Relaxed structures: GaSe

One point defect at a time was put into a sheet of GaSe: Se vacancy; Ga-on-Se antisite; Ga vacancy. The perfect cell has 32 atoms. Its lattice was held, and the atoms relaxed.

A sheet of GaSe, relaxed in PBEsol (GPAW):
32
Lattice="6.6212 10.4737 0 -11.8514 3.6172 0 0 0 16.0976" pbc="T T F"
Se -2.625 1.03 6.435
Se 1.34 4.505 6.435
Se -9.204 4.6 6.435
Se -3.932 4.552 6.435
Se 0.032 8.028 6.435
Se -5.24 8.075 6.435
Se -6.547 11.598 6.435
Se -1.275 11.551 6.435
Ga -2.416 3.111 7.759
Ga -7.687 3.159 7.759
Ga -3.723 6.634 7.759
Ga 1.549 6.587 7.759
Ga -8.995 6.681 7.759
Ga 0.241 10.11 7.759
Ga 5.513 10.062 7.759
Ga -5.031 10.157 7.759
Ga -0.2 3.934 8.339
Ga -10.743 4.028 8.339
Ga -5.471 3.981 8.339
Ga 3.765 7.409 8.339
Ga -6.779 7.504 8.339
Ga -1.507 7.457 8.339
Ga 2.457 10.932 8.339
Ga -2.815 10.979 8.339
Se -3.955 2.54 9.662
Se 1.317 2.493 9.662
Se 0.01 6.016 9.662
Se -5.262 6.063 9.662
Se -1.298 9.538 9.662
Se 3.974 9.491 9.662
Se -6.57 9.586 9.662
Se -2.605 13.061 9.662

A neutral Se vacancy in a sheet of GaSe, 32-atom cell, relaxed in PBEsol (GPAW):
31
Lattice="6.6212 10.4737 0 -11.8514 3.6172 0 0 0 16.0976" pbc="T T F"
Se 0.008 8.019 6.34
Se -2.509 1.109 6.366
Se -6.409 11.613 6.366
Se 1.438 4.236 6.521
Se -4.002 4.542 6.495
Se -5.299 8.037 6.495
Se -1.376 11.819 6.521
Ga 1.581 6.516 7.619
Ga 5.644 10.111 7.633
Ga 0.219 10.185 7.619
Ga -2.432 3.142 7.808
Ga -3.72 6.635 7.792
Ga -5.023 10.123 7.808
Ga -7.94 3.472 7.929
Ga -8.982 6.28 7.929
Ga 3.788 7.424 8.16
Ga 2.484 10.936 8.16
Ga -1.476 7.468 8.276
Ga -0.172 3.886 8.403
Ga -5.566 4.046 8.408
Ga -10.604 4.08 8.363
Ga -6.808 7.393 8.408
Ga -2.825 11.033 8.403
Se 4.028 9.511 9.482
Se -4.063 2.48 9.607
Se 0.086 6.051 9.578
Se -6.691 9.561 9.607
Se -1.217 9.562 9.578
Se -5.184 6.092 9.754
Se 1.237 2.458 9.854
Se -2.689 13.035 9.854

A neutral Ga-on-Se antisite in a sheet of GaSe, 32-atom cell, spin-polarized, relaxed in PBEsol (GPAW):
32
Lattice="6.6212 10.4737 0 -11.8514 3.6172 0 0 0 16.0976" pbc="T T F"
Se 1.175 4.783 6.115
Se -4.985 8.197 6.384
Se -3.98 4.506 6.497
Se -0.054 8.165 6.511
Se -6.527 11.598 6.504
Se -2.658 0.945 6.558
Ga -9.34 4.655 6.622
Se -1.373 11.565 6.639
Ga -8.888 6.984 6.998
Ga 1.504 6.661 7.669
Ga -2.385 3.088 7.761
Ga -3.725 6.612 7.798
Ga -5.017 10.189 7.86
Ga 0.179 10.164 7.931
Ga -7.794 3.161 8.001
Ga -6.782 7.629 8.049
Ga 5.413 9.985 7.951
Ga -0.101 3.9 8.107
Ga 3.714 7.382 8.337
Ga -5.49 3.95 8.44
Ga -1.504 7.396 8.424
Ga -10.769 3.736 8.483
Ga 2.409 10.968 8.491
Ga -2.835 10.943 8.575
Se -10.166 6.08 9.09
Se 0.089 5.887 9.588
Se -5.452 6.156 9.557
Se -6.657 9.536 9.642
Se -3.836 2.602 9.75
Se -1.316 9.438 9.821
Se 3.819 9.399 9.786
Se -2.633 12.968 9.973

A neutral Ga vacancy in a sheet of GaSe, 32-atom cell, spin-polarized, relaxed in PBEsol (GPAW):
31
Lattice="6.6212 10.4737 0 -11.8514 3.6172 0 0 0 16.0976" pbc="T T F"
Se -5.585 7.947 6.228
Se -2.492 1.079 6.417
Se -3.879 4.519 6.442
Se 0.021 8.026 6.429
Se -1.285 11.546 6.429
Se -6.529 11.658 6.442
Se 2.022 4.474 6.939
Se -8.708 5.069 6.939
Ga -2.179 3.19 7.701
Ga -3.99 6.679 7.661
Ga -5.204 9.949 7.661
Ga 5.744 10.157 7.701
Ga 0.279 10.124 7.765
Ga -7.627 3.07 7.862
Ga 1.537 6.694 7.862
Ga -7.423 7.265 7.874
Ga -1.662 7.466 8.225
Ga -2.926 10.871 8.225
Ga 2.592 10.982 8.312
Ga -5.361 3.89 8.363
Ga 3.789 7.551 8.363
Ga 0.128 3.866 8.471
Ga -10.539 4.294 8.471
Se -5.658 6.101 9.417
Se -6.845 9.299 9.417
Se -3.719 2.594 9.638
Se -0.137 6.076 9.606
Se -1.35 9.519 9.582
Se 4.188 9.604 9.638
Se -2.677 12.92 9.606
Se 0.782 2.294 10.135
